Relaxed structures: Ca

Hydrostatic pressure was applied to Ca. The atoms and the lattice relaxed at each pressure.

Ca (Fm-3m), relaxed in optB88-vdW (VASP):
{"group": "Fm-3m", "cell": {"a": 5.443}, "sites": [["Ca", "4a", 0, 0, 0]]}

Ca (Fm-3m), relaxed in PBE (SIESTA):
{"group": "Fm-3m", "cell": {"a": 5.43}, "sites": [["Ca", "4a", 0, 0, 0]]}

Ca (Fm-3m), at 0.5 GPa, relaxed in PBEsol (our DFT code):
{"group": "Fm-3m", "cell": {"a": 5.406}, "sites": [["Ca", "4a", 0, 0, 0]]}

Ca (Fm-3m), at 0.5 GPa, relaxed in optB88-vdW (VASP):
{"group": "Fm-3m", "cell": {"a": 5.395}, "sites": [["Ca", "4a", 0, 0, 0]]}

Ca (Fm-3m), at 0.5 GPa, relaxed in r2SCAN (our DFT code):
{"group": "Fm-3m", "cell": {"a": 5.518}, "sites": [["Ca", "4a", 0, 0, 0]]}

Ca (Fm-3m), at 0.5 GPa, relaxed in PBE (SIESTA):
{"group": "Fm-3m", "cell": {"a": 5.391}, "sites": [["Ca", "4a", 0, 0, 0]]}

Ca (Fm-3m), at 1 GPa, relaxed in PBEsol (our DFT code):
{"group": "Fm-3m", "cell": {"a": 5.362}, "sites": [["Ca", "4a", 0, 0, 0]]}

Ca (Fm-3m), at 1 GPa, relaxed in optB88-vdW (VASP):
{"group": "Fm-3m", "cell": {"a": 5.351}, "sites": [["Ca", "4a", 0, 0, 0]]}

Ca (Fm-3m), at 1 GPa, relaxed in r2SCAN (our DFT code):
{"group": "Fm-3m", "cell": {"a": 5.472}, "sites": [["Ca", "4a", 0, 0, 0]]}

Ca (Fm-3m), at 1 GPa, relaxed in PBE (SIESTA):
{"group": "Fm-3m", "cell": {"a": 5.356}, "sites": [["Ca", "4a", 0, 0, 0]]}

Ca (Fm-3m), at 2 GPa, relaxed in PBEsol (our DFT code):
{"group": "Fm-3m", "cell": {"a": 5.282}, "sites": [["Ca", "4a", 0, 0, 0]]}

Ca (Fm-3m), at 2 GPa, relaxed in optB88-vdW (VASP):
{"group": "Fm-3m", "cell": {"a": 5.271}, "sites": [["Ca", "4a", 0, 0, 0]]}

Ca (Fm-3m), at 2 GPa, relaxed in r2SCAN (our DFT code):
{"group": "Fm-3m", "cell": {"a": 5.392}, "sites": [["Ca", "4a", 0, 0, 0]]}

Ca (Fm-3m), at 2 GPa, relaxed in PBE (SIESTA):
{"group": "Fm-3m", "cell": {"a": 5.295}, "sites": [["Ca", "4a", 0, 0, 0]]}
